Relaxed structures: WO3

In WO3, one O atom in 24 (next to 1 W) was replaced by N or P. All runs used one cell of 32 atoms, in which the atoms and the lattice relaxed.

N substituting for O (next to 1 W) in WO3 (P4/nmm), 1 in 24, spin-polarized, relaxed in PBE (VASP):
{"group": "I4mm", "cell": {"a": 10.755, "c": 7.959}, "sites": [["N", "2a", 0, 0, 0.9929], ["O", "2a", 0, 0, 0.4978], ["O", "4b", 0, 0.5, 0.4971], ["O", "8c", 0.1253, 0.1253, 0.7511], ["O", "8c", 0.1258, 0.1258, 0.2475], ["O", "8c", 0.2488, 0.2488, 0.5038], ["O", "16e", 0.1249, 0.375, 0.7505], ["W", "2a", 0, 0, 0.2188], ["W", "2a", 0, 0, 0.722], ["W", "4b", 0, 0.5, 0.2194], ["W", "8c", 0.2499, 0.2499, 0.2805]]}

P substituting for O (next to 1 W) in WO3 (P4/nmm), 1 in 24, spin-polarized, relaxed in PBE (VASP):
{"group": "I4mm", "cell": {"a": 10.643, "c": 8.707}, "sites": [["O", "2a", 0, 0, 0.7422], ["O", "4b", 0, 0.5, 0.2585], ["O", "8c", 0.1254, 0.1254, 0.9778], ["O", "8c", 0.1268, 0.1268, 0.524], ["O", "8c", 0.2344, 0.2344, 0.2406], ["O", "16e", 0.1248, 0.3746, 0.9996], ["P", "2a", 0, 0, 0.2434], ["W", "2a", 0, 0, 0.5027], ["W", "2a", 0, 0, 0.9458], ["W", "4b", 0, 0.5, 0.4583], ["W", "8c", 0.2476, 0.2476, 0.0416]]}

P substituting for O (next to 1 W) in WO3 (P4/nmm), 1 in 24, spin-polarized, relaxed in SCAN (VASP):
{"group": "I4mm", "cell": {"a": 10.531, "c": 8.56}, "sites": [["O", "2a", 0, 0, 0.4906], ["O", "4b", 0, 0.5, 0.0048], ["O", "8c", 0.1257, 0.1257, 0.7264], ["O", "8c", 0.1268, 0.1268, 0.2753], ["O", "8c", 0.2336, 0.2336, 0.9936], ["O", "16e", 0.1249, 0.3746, 0.7493], ["P", "2a", 0, 0, 0.9918], ["W", "2a", 0, 0, 0.2528], ["W", "2a", 0, 0, 0.6953], ["W", "4b", 0, 0.5, 0.2066], ["W", "8c", 0.2475, 0.2475, 0.7929]]}
